Relaxed structures: Sb

Hydrostatic pressure was applied to Sb. The atoms and the lattice relaxed at each pressure.

Sb (Im-3m), unstable to distortion according to a learned potential, relaxed in r2SCAN (VASP):
{"group": "Im-3m", "cell": {"a": 3.773}, "sites": [["Sb", "2a", 0, 0, 0]]}

Sb (Im-3m), unstable to distortion according to a learned potential, relaxed in PBEsol+SOC (Quantum ESPRESSO):
{"group": "Im-3m", "cell": {"a": 3.731}, "sites": [["Sb", "2a", 0, 0, 0]]}

Sb (Im-3m), unstable to distortion according to a learned potential, relaxed in r2SCAN+SOC (VASP):
{"group": "Im-3m", "cell": {"a": 3.775}, "sites": [["Sb", "2a", 0, 0, 0]]}

Sb (Im-3m), unstable to distortion according to a learned potential, relaxed in HSE06 (VASP):
{"group": "Im-3m", "cell": {"a": 3.736}, "sites": [["Sb", "2a", 0, 0, 0]]}

Sb (Im-3m), unstable to distortion according to a learned potential, relaxed in HSEsol (VASP):
{"group": "Im-3m", "cell": {"a": 3.706}, "sites": [["Sb", "2a", 0, 0, 0]]}

Sb (Im-3m), unstable to distortion according to a learned potential, relaxed in vdW-DF (SIESTA):
{"group": "Im-3m", "cell": {"a": 3.919}, "sites": [["Sb", "2a", 0, 0, 0]]}

Sb (Im-3m), at 1 GPa, relaxed in r2SCAN (VASP):
{"group": "Im-3m", "cell": {"a": 3.755}, "sites": [["Sb", "2a", 0, 0, 0]]}

Sb (Im-3m), at 1 GPa, relaxed in PBEsol (VASP):
{"group": "Im-3m", "cell": {"a": 3.712}, "sites": [["Sb", "2a", 0, 0, 0]]}

Sb (Im-3m), at 1 GPa, relaxed in PBEsol+SOC (Quantum ESPRESSO):
{"group": "Im-3m", "cell": {"a": 3.714}, "sites": [["Sb", "2a", 0, 0, 0]]}

Sb (Im-3m), at 1 GPa, relaxed in r2SCAN+SOC (VASP):
{"group": "Im-3m", "cell": {"a": 3.756}, "sites": [["Sb", "2a", 0, 0, 0]]}

Sb (Im-3m), at 1 GPa, relaxed in HSE06 (VASP):
{"group": "Im-3m", "cell": {"a": 3.719}, "sites": [["Sb", "2a", 0, 0, 0]]}

Sb (Im-3m), at 1 GPa, relaxed in HSEsol (VASP):
{"group": "Im-3m", "cell": {"a": 3.691}, "sites": [["Sb", "2a", 0, 0, 0]]}

Sb (Im-3m), at 1 GPa, relaxed in vdW-DF (SIESTA):
{"group": "Im-3m", "cell": {"a": 3.894}, "sites": [["Sb", "2a", 0, 0, 0]]}

Sb (Im-3m), at 2 GPa, relaxed in r2SCAN (VASP):
{"group": "Im-3m", "cell": {"a": 3.737}, "sites": [["Sb", "2a", 0, 0, 0]]}

Sb (Im-3m), at 2 GPa, relaxed in PBEsol (VASP):
{"group": "Im-3m", "cell": {"a": 3.696}, "sites": [["Sb", "2a", 0, 0, 0]]}

Sb (Im-3m), at 2 GPa, relaxed in PBEsol+SOC (Quantum ESPRESSO):
{"group": "Im-3m", "cell": {"a": 3.698}, "sites": [["Sb", "2a", 0, 0, 0]]}

Sb (Im-3m), at 2 GPa, relaxed in r2SCAN+SOC (VASP):
{"group": "Im-3m", "cell": {"a": 3.739}, "sites": [["Sb", "2a", 0, 0, 0]]}

Sb (Im-3m), at 2 GPa, relaxed in HSE06 (VASP):
{"group": "Im-3m", "cell": {"a": 3.704}, "sites": [["Sb", "2a", 0, 0, 0]]}

Sb (Im-3m), at 2 GPa, relaxed in HSEsol (VASP):
{"group": "Im-3m", "cell": {"a": 3.676}, "sites": [["Sb", "2a", 0, 0, 0]]}

Sb (Im-3m), at 2 GPa, relaxed in vdW-DF (SIESTA):
{"group": "Im-3m", "cell": {"a": 3.87}, "sites": [["Sb", "2a", 0, 0, 0]]}

Sb (Im-3m), at 4 GPa, relaxed in r2SCAN (VASP):
{"group": "Im-3m", "cell": {"a": 3.706}, "sites": [["Sb", "2a", 0, 0, 0]]}

Sb (Im-3m), at 4 GPa, relaxed in PBEsol (VASP):
{"group": "Im-3m", "cell": {"a": 3.667}, "sites": [["Sb", "2a", 0, 0, 0]]}

Sb (Im-3m), at 4 GPa, relaxed in PBEsol+SOC (Quantum ESPRESSO):
{"group": "Im-3m", "cell": {"a": 3.669}, "sites": [["Sb", "2a", 0, 0, 0]]}

Sb (Im-3m), at 4 GPa, relaxed in r2SCAN+SOC (VASP):
{"group": "Im-3m", "cell": {"a": 3.708}, "sites": [["Sb", "2a", 0, 0, 0]]}

Sb (Im-3m), at 4 GPa, relaxed in HSE06 (VASP):
{"group": "Im-3m", "cell": {"a": 3.675}, "sites": [["Sb", "2a", 0, 0, 0]]}

Sb (Im-3m), at 4 GPa, relaxed in HSEsol (VASP):
{"group": "Im-3m", "cell": {"a": 3.649}, "sites": [["Sb", "2a", 0, 0, 0]]}

Sb (Im-3m), at 4 GPa, relaxed in vdW-DF (SIESTA):
{"group": "Im-3m", "cell": {"a": 3.827}, "sites": [["Sb", "2a", 0, 0, 0]]}
